Crystal record: In6P2As3Sb (P3m1)

The starting structure is that of InAs (Fm-3m), with 1/3 of the As replaced by P and 1/6 of the As replaced by Sb in one ordered arrangement.

How was it computed?
VASP relaxed the cell in r2SCAN, with PBE PAW potentials (P, As, In_d, Sb), a 450 eV cutoff, Gaussian smearing of 0.1 eV. A copy was also relaxed with PBEsol (VASP).

Computing times, on virtual CPUs of a shared Intel Xeon server
Method | k-points | One run
r2SCAN (VASP) | 10×10×2 | not given
r2SCAN (GPAW) | 10×10×2 | 17 min on 8 CPUs
PBEsol (VASP) | 10×10×2 | not given
One run is the wall time to compute the 12-atom cell from scratch, at fixed geometry with those k-points, plus any analysis of its bands, orbitals and charges, which differs between methods.

The formation energy's elemental references include orthorhombic P. The density of states is a broadened average over interpolated bands, and can be 20% or more from the value at the Fermi level itself.

Where are the atoms?
data_In6P2As3Sb
_symmetry_space_group_name_H-M 'P3m1'
_symmetry_Int_Tables_number 156
_cell_length_a 3.979
_cell_length_b 3.979
_cell_length_c 20.242
_cell_angle_alpha 90
_cell_angle_beta 90
_cell_angle_gamma 120
loop_
_atom_site_label
_atom_site_fract_x
_atom_site_fract_y
_atom_site_fract_z
P1 0 0 0.9986
P2 0.3333 0.6667 0.6762
As1 0.3333 0.6667 0.1593
As2 0.6667 0.3333 0.3247
As3 0.6667 0.3333 0.8382
In1 0.6667 0.3333 0.074
In2 0 0 0.2377
In3 0.3333 0.6667 0.4007
In4 0.6667 0.3333 0.607
In5 0 0 0.759
In6 0.3333 0.6667 0.9222
Sb1 0 0 0.5024

What does the calculation predict?
Formation energy (eV/atom): r2SCAN gives −0.116, PBEsol gives −0.041
Volume per atom (Å³): r2SCAN gives 23.12, PBEsol gives 22.66
Density of states within 0.4 eV of E_F (states/eV per atom): r2SCAN gives 0.41, PBEsol gives 0.45

It has no band gap in r2SCAN. The tight-binding model GFN1-xTB has no result, as it failed a test of convergence.

What is known of its stability?
At 0 K, the machine-learned potential PET-OMAD-S finds no imaginary vibration in a supercell of 48 atoms.